Computed properties of Ti2Fe2Rh2SiAl (P-4m2)

This crystal was built from Ti2Fe2Rh2GaAl (P-4m2) by replacing Ga by Si.

Method
The geometry is from PBEsol (420 eV cutoff) under symmetry constraints. Values from the hybrid HSE03, the machine-learned potential PET-OMat-S and r2SCAN follow a separate relaxation.

Computing times, on virtual CPUs of a shared AMD EPYC server
Method | k-points | One run
PBEsol | 10×10×7 | 1.8 min on 1 CPU
r2SCAN | 10×10×7 | 2 min on 1 CPU
HSE03 | 10×10×7 | 1.9 min on 16 CPUs
PET-OMat-S | n/a | under 1 s on 1 CPU
One run is the wall time to compute the 8-atom cell from scratch, at fixed geometry with those k-points, plus any analysis of its bands, orbitals and charges, which differs between methods.

HSE03 tends to make a metal's bands too wide and its moments too large, so a GGA is often nearer to measurement. HSE03 is the screened hybrid HSE with about the range that was first printed for it, which is shorter than HSE06's. The density of states is a broadened average over interpolated bands, and can be 20% or more from the value at the Fermi level itself. Bulk Ti2Fe2Rh2SiAl was computed with parallel spins. At its relaxed geometry under PBEsol, the lower of two antiparallel starts ends within 15 meV per magnetic atom, so the true order is left open.

Properties
Property | Method and value
Formation energy (eV/atom) | PBEsol gives −0.788, PET-OMat-S gives −0.765, r2SCAN gives −0.708
Spin moment per atom (μB) | PBEsol gives 0.12, HSE03 gives 0.12, r2SCAN gives 0.12
Volume per atom (Å³) | PBEsol gives 12.61, HSE03 gives 12.86, PET-OMat-S gives 13.04, r2SCAN gives 12.85
Bulk modulus (GPa) | PBEsol gives 224, PET-OMat-S gives 208
Density of states at E_F (states/eV per atom) | PBEsol gives 0.56, HSE03 gives 0.19, r2SCAN gives 0.40
Shear modulus (GPa) | PBEsol gives 74, PET-OMat-S gives 91
Debye temperature from elasticity (K) | PBEsol gives 447, PET-OMat-S gives 495

It has no band gap in PBEsol, and the states at the Fermi level are mainly Fe d and Rh d. It has none in HSE03 either.

Stability
At 0 K, PBEsol finds no imaginary vibration at the zone centre.

Structure
The crystal is tetragonal (P-4m2). Its primitive cell in fractional coordinates:
a, b, c = 4.145, 4.145, 5.873 Å; α, β, γ = 90°, 90°, 90°
Al 0 0 0.5
Ti 0 0 0
Ti 0.5 0.5 0.5
Fe 0 0.5 0.2425
Fe 0.5 0 0.7575
Si 0.5 0.5 0
Rh 0 0.5 0.752
Rh 0.5 0 0.248